Relaxed structures: ScPb2TaO6

In ScPb2TaO6, every O atom was replaced by S or Se. Each began in the structure of ScPb2TaO6, and the atoms and the lattice relaxed within its symmetry.

ScPb2TaO6 (Fm-3m), unstable to distortion according to a learned potential, relaxed in PBEsol (VASP):
{"group": "Fm-3m", "cell": {"a": 8.109}, "sites": [["O", "24e", 0, 0, 0.2557], ["Pb", "8c", 0.25, 0.25, 0.25], ["Sc", "4a", 0, 0, 0], ["Ta", "4b", 0, 0, 0.5]]}

ScPb2TaS6 (Fm-3m), unstable to distortion according to a learned potential, relaxed in PBEsol (VASP):
{"group": "Fm-3m", "cell": {"a": 9.68}, "sites": [["Pb", "8c", 0.25, 0.25, 0.25], ["S", "24e", 0, 0, 0.2537], ["Sc", "4a", 0, 0, 0], ["Ta", "4b", 0, 0, 0.5]]}

ScPb2TaSe6 (Fm-3m), unstable to distortion according to a learned potential, relaxed in PBEsol (VASP):
{"group": "Fm-3m", "cell": {"a": 10.125}, "sites": [["Pb", "8c", 0.25, 0.25, 0.25], ["Sc", "4a", 0, 0, 0], ["Se", "24e", 0, 0, 0.2531], ["Ta", "4b", 0, 0, 0.5]]}
